Relaxed structures: CsIF6

In CsIF6, every F atom was replaced by H, Cl or Br. Each began in the structure of CsIF6, and the atoms and the lattice relaxed within its symmetry.

CsIF6 (R-3), relaxed in PBEsol (VASP) (doubtful: two programs disagree under PBEsol):
{"group": "R-3", "cell": {"a": 8.034, "c": 8.207}, "sites": [["Cs", "3a", 0, 0, 0], ["F", "18f", 0.062, 0.2236, 0.645], ["I", "3b", 0, 0, 0.5]]}

CsIF6 (R-3), relaxed in r2SCAN (VASP) (doubtful: two programs disagree under PBEsol):
{"group": "R-3", "cell": {"a": 7.942, "c": 8.149}, "sites": [["Cs", "3a", 0, 0, 0], ["F", "18f", 0.049, 0.2218, 0.6456], ["I", "3b", 0, 0, 0.5]]}

CsIF6 (R-3), relaxed in LDA (Quantum ESPRESSO):
{"group": "R-3", "cell": {"a": 7.688, "c": 7.862}, "sites": [["Cs", "3a", 0, 0, 0], ["F", "18f", 0.0476, 0.2271, 0.6513], ["I", "3b", 0, 0, 0.5]]}

CsIF6 (R-3), relaxed in rSCAN (GPAW):
{"group": "R-3", "cell": {"a": 7.981, "c": 8.159}, "sites": [["Cs", "3a", 0, 0, 0], ["F", "18f", 0.053, 0.2237, 0.6471], ["I", "3b", 0, 0, 0.5]]}

CsIF6 (R-3), relaxed in MS1 (VASP):
{"group": "R-3", "cell": {"a": 8.134, "c": 8.377}, "sites": [["Cs", "3a", 0, 0, 0], ["F", "18f", 0.0602, 0.2214, 0.6424], ["I", "3b", 0, 0, 0.5]]}

CsIH6 (R-3m), relaxed in PBEsol (VASP):
{"group": "R-3m", "cell": {"a": 7.765, "c": 8.336}, "sites": [["Cs", "3a", 0, 0, 0], ["H", "18h", 0.1072, 0.2144, 0.6516], ["I", "3b", 0, 0, 0.5]]}

CsIH6 (R-3m), relaxed in r2SCAN (VASP):
{"group": "R-3m", "cell": {"a": 7.99, "c": 8.459}, "sites": [["Cs", "3a", 0, 0, 0], ["H", "18h", 0.106, 0.2119, 0.6436], ["I", "3b", 0, 0, 0.5]]}

CsIH6 (R-3m), relaxed in LDA (Quantum ESPRESSO):
{"group": "R-3m", "cell": {"a": 7.528, "c": 8.116}, "sites": [["Cs", "3a", 0, 0, 0], ["H", "18h", 0.1097, 0.2195, 0.6576], ["I", "3b", 0, 0, 0.5]]}

CsIH6 (R-3m), relaxed in rSCAN (GPAW):
{"group": "R-3m", "cell": {"a": 7.996, "c": 8.449}, "sites": [["Cs", "3a", 0, 0, 0], ["H", "18h", 0.1064, 0.2127, 0.6437], ["I", "3b", 0, 0, 0.5]]}

CsIH6 (R-3m), relaxed in MS1 (VASP):
{"group": "R-3m", "cell": {"a": 8.145, "c": 8.622}, "sites": [["Cs", "3a", 0, 0, 0], ["H", "18h", 0.1053, 0.2106, 0.6361], ["I", "3b", 0, 0, 0.5]]}

CsICl6 (R-3), relaxed in PBEsol (VASP):
{"group": "R-3", "cell": {"a": 9.761, "c": 8.911}, "sites": [["Cl", "18f", 0.0553, 0.2276, 0.6645], ["Cs", "3a", 0, 0, 0], ["I", "3b", 0, 0, 0.5]]}

CsICl6 (R-3), relaxed in r2SCAN (VASP):
{"group": "R-3", "cell": {"a": 9.806, "c": 9.058}, "sites": [["Cl", "18f", 0.0538, 0.2271, 0.6619], ["Cs", "3a", 0, 0, 0], ["I", "3b", 0, 0, 0.5]]}

CsICl6 (R-3), relaxed in LDA (Quantum ESPRESSO):
{"group": "R-3", "cell": {"a": 9.309, "c": 8.637}, "sites": [["Cl", "18f", 0.0525, 0.2359, 0.6697], ["Cs", "3a", 0, 0, 0], ["I", "3b", 0, 0, 0.5]]}

CsICl6 (R-3), relaxed in rSCAN (GPAW):
{"group": "R-3", "cell": {"a": 9.787, "c": 9.039}, "sites": [["Cl", "18f", 0.0538, 0.2284, 0.6634], ["Cs", "3a", 0, 0, 0], ["I", "3b", 0, 0, 0.5]]}

CsICl6 (R-3), relaxed in MS1 (VASP):
{"group": "R-3", "cell": {"a": 10.115, "c": 9.208}, "sites": [["Cl", "18f", 0.0572, 0.222, 0.6593], ["Cs", "3a", 0, 0, 0], ["I", "3b", 0, 0, 0.5]]}

CsIBr6 (R-3), unstable to distortion according to a learned potential, relaxed in PBEsol (VASP):
{"group": "R-3", "cell": {"a": 10.292, "c": 9.122}, "sites": [["Br", "18f", 0.0595, 0.2329, 0.6736], ["Cs", "3a", 0, 0, 0], ["I", "3b", 0, 0, 0.5]]}

CsIBr6 (R-3), unstable to distortion according to a learned potential, relaxed in r2SCAN (VASP):
{"group": "R-3", "cell": {"a": 10.436, "c": 9.371}, "sites": [["Br", "18f", 0.0547, 0.2297, 0.6687], ["Cs", "3a", 0, 0, 0], ["I", "3b", 0, 0, 0.5]]}

CsIBr6 (R-3), unstable to distortion according to a learned potential, relaxed in LDA (Quantum ESPRESSO):
{"group": "R-3", "cell": {"a": 9.878, "c": 8.92}, "sites": [["Br", "18f", 0.0571, 0.2396, 0.6783], ["Cs", "3a", 0, 0, 0], ["I", "3b", 0, 0, 0.5]]}

CsIBr6 (R-3), unstable to distortion according to a learned potential, relaxed in rSCAN (GPAW):
{"group": "R-3", "cell": {"a": 10.444, "c": 9.348}, "sites": [["Br", "18f", 0.0556, 0.2306, 0.6703], ["Cs", "3a", 0, 0, 0], ["I", "3b", 0, 0, 0.5]]}

CsIBr6 (R-3), unstable to distortion according to a learned potential, relaxed in MS1 (VASP):
{"group": "R-3", "cell": {"a": 10.825, "c": 9.475}, "sites": [["Br", "18f", 0.0575, 0.223, 0.6661], ["Cs", "3a", 0, 0, 0], ["I", "3b", 0, 0, 0.5]]}
